Relaxed structures: K4CrPtF12

In K4CrPtF12, every K atom was replaced by Na, Rb or Cs. Each began in the structure of K4CrPtF12, and the atoms and the lattice relaxed within its symmetry.

Rb4CrPtF12 (R-3m), held on the lattice of K4CrPtF12, spin-polarized, relaxed in PBE:
{"group": "R-3m", "cell": {"a": 5.987, "c": 29.368}, "sites": [["Cr", "3a", 0, 0, 0], ["F", "18h", 0.025, 0.5125, 0.128], ["F", "18h", 0.0432, 0.5216, 0.6305], ["Pt", "3b", 0, 0, 0.5], ["Rb", "6c", 0, 0, 0.1242], ["Rb", "6c", 0, 0, 0.3743]]}
